Relaxed structures: SrPd2P4

In SrPd2P4, a fraction x of the P atoms was replaced by As. Every composition used one cell of 7 atoms with 4 of these sites, and the atoms and the lattice relaxed.

SrPd2P4 (I4/mmm), relaxed in PBEsol (our DFT code):
{"group": "I4/mmm", "cell": {"a": 6.884, "c": 5.604}, "sites": [["P", "8j", 0, 0.2235, 0.5], ["Pd", "4d", 0, 0.5, 0.25], ["Sr", "2a", 0, 0, 0]]}

SrPd2P4 (I4/mmm), relaxed in optB88-vdW (VASP):
{"group": "I4/mmm", "cell": {"a": 6.983, "c": 5.698}, "sites": [["P", "8j", 0, 0.2223, 0.5], ["Pd", "4d", 0, 0.5, 0.25], ["Sr", "2a", 0, 0, 0]]}

SrPd2P4 (I4/mmm), relaxed in r2SCAN+SOC (our DFT code):
{"group": "I4/mmm", "cell": {"a": 6.925, "c": 5.658}, "sites": [["P", "8j", 0, 0.2223, 0.5], ["Pd", "4d", 0, 0.5, 0.25], ["Sr", "2a", 0, 0, 0]]}

SrPd2P4 (I4/mmm), relaxed in OFR2 (VASP):
{"group": "I4/mmm", "cell": {"a": 6.917, "c": 5.623}, "sites": [["P", "8j", 0, 0.2229, 0.5], ["Pd", "4d", 0, 0.5, 0.25], ["Sr", "2a", 0, 0, 0]]}

SrPd2P4 (I4/mmm), relaxed in HSE06 (our DFT code):
{"group": "I4/mmm", "cell": {"a": 6.919, "c": 5.642}, "sites": [["P", "8j", 0, 0.2209, 0.5], ["Pd", "4d", 0, 0.5, 0.25], ["Sr", "2a", 0, 0, 0]]}

SrPd2P4 (I4/mmm), relaxed in vdW-DF-C09 (SIESTA):
{"group": "I4/mmm", "cell": {"a": 6.927, "c": 5.663}, "sites": [["P", "8j", 0, 0.2243, 0.5], ["Pd", "4d", 0, 0.5, 0.25], ["Sr", "2a", 0, 0, 0]]}

SrPd2AsP3 (Imm2), relaxed in PBEsol (our DFT code):
{"group": "Imm2", "cell": {"a": 5.631, "b": 6.967, "c": 7.082}, "sites": [["As", "2b", 0, 0.5, 0.7249], ["P", "2b", 0, 0.5, 0.2777], ["P", "4d", 0, 0.2724, 0.4919], ["Pd", "4c", 0.2478, 0, 0.5126], ["Sr", "2a", 0, 0, 0.9884]]}

SrPd2As2P2 (Immm), relaxed in PBEsol (our DFT code):
{"group": "Immm", "cell": {"a": 5.675, "b": 7.056, "c": 7.275}, "sites": [["As", "4j", 0, 0.5, 0.2758], ["P", "4h", 0, 0.268, 0.5], ["Pd", "4f", 0.2444, 0, 0.5], ["Sr", "2a", 0, 0, 0]]}

SrPd2As2P2 (Immm), relaxed in optB88-vdW (VASP):
{"group": "Immm", "cell": {"a": 5.746, "b": 7.184, "c": 7.425}, "sites": [["As", "4j", 0, 0.5, 0.2761], ["P", "4h", 0, 0.2689, 0.5], ["Pd", "4f", 0.2445, 0, 0.5], ["Sr", "2a", 0, 0, 0]]}

SrPd2As2P2 (Immm), relaxed in r2SCAN+SOC (our DFT code):
{"group": "Immm", "cell": {"a": 5.734, "b": 7.1, "c": 7.307}, "sites": [["As", "4j", 0, 0.5, 0.2766], ["P", "4h", 0, 0.2692, 0.5], ["Pd", "4f", 0.243, 0, 0.5], ["Sr", "2a", 0, 0, 0]]}

SrPd2As2P2 (Immm), relaxed in OFR2 (VASP):
{"group": "Immm", "cell": {"a": 5.681, "b": 7.096, "c": 7.303}, "sites": [["As", "4j", 0, 0.5, 0.2759], ["P", "4h", 0, 0.2687, 0.5], ["Pd", "4f", 0.2445, 0, 0.5], ["Sr", "2a", 0, 0, 0]]}

SrPd2As2P2 (Immm), relaxed in HSE06 (our DFT code):
{"group": "Immm", "cell": {"a": 5.705, "b": 7.098, "c": 7.3}, "sites": [["As", "4j", 0, 0.5, 0.2784], ["P", "4h", 0, 0.2713, 0.5], ["Pd", "4f", 0.2429, 0, 0.5], ["Sr", "2a", 0, 0, 0]]}

SrPd2As2P2 (Immm), relaxed in vdW-DF-C09 (SIESTA):
{"group": "Immm", "cell": {"a": 5.695, "b": 7.12, "c": 7.396}, "sites": [["As", "4j", 0, 0.5, 0.2759], ["P", "4h", 0, 0.267, 0.5], ["Pd", "4f", 0.2451, 0, 0.5], ["Sr", "2a", 0, 0, 0]]}

SrPd2As3P (Imm2), unstable to distortion according to a learned potential, relaxed in PBEsol (our DFT code):
{"group": "Imm2", "cell": {"a": 5.668, "b": 7.38, "c": 7.276}, "sites": [["As", "2b", 0, 0.5, 0.7328], ["As", "4d", 0, 0.2725, 0.4927], ["P", "2b", 0, 0.5, 0.27], ["Pd", "4c", 0.2471, 0.5, 0.0152], ["Sr", "2a", 0, 0, 0.9813]]}

SrPd2As4 (I4/mmm), unstable to distortion according to a learned potential, relaxed in PBEsol (our DFT code):
{"group": "I4/mmm", "cell": {"a": 7.485, "c": 5.673}, "sites": [["As", "8j", 0, 0.2311, 0.5], ["Pd", "4d", 0, 0.5, 0.25], ["Sr", "2a", 0, 0, 0]]}

SrPd2As4 (I4/mmm), unstable to distortion according to a learned potential, relaxed in r2SCAN+SOC (our DFT code):
{"group": "I4/mmm", "cell": {"a": 7.52, "c": 5.728}, "sites": [["As", "8j", 0, 0.2299, 0.5], ["Pd", "4d", 0, 0.5, 0.25], ["Sr", "2a", 0, 0, 0]]}

SrPd2As4 (I4/mmm), unstable to distortion according to a learned potential, relaxed in OFR2 (VASP):
{"group": "I4/mmm", "cell": {"a": 7.508, "c": 5.675}, "sites": [["As", "8j", 0, 0.2307, 0.5], ["Pd", "4d", 0, 0.5, 0.25], ["Sr", "2a", 0, 0, 0]]}

SrPd2As4 (I4/mmm), unstable to distortion according to a learned potential, relaxed in HSE06 (our DFT code):
{"group": "I4/mmm", "cell": {"a": 7.492, "c": 5.73}, "sites": [["As", "8j", 0, 0.2283, 0.5], ["Pd", "4d", 0, 0.5, 0.25], ["Sr", "2a", 0, 0, 0]]}
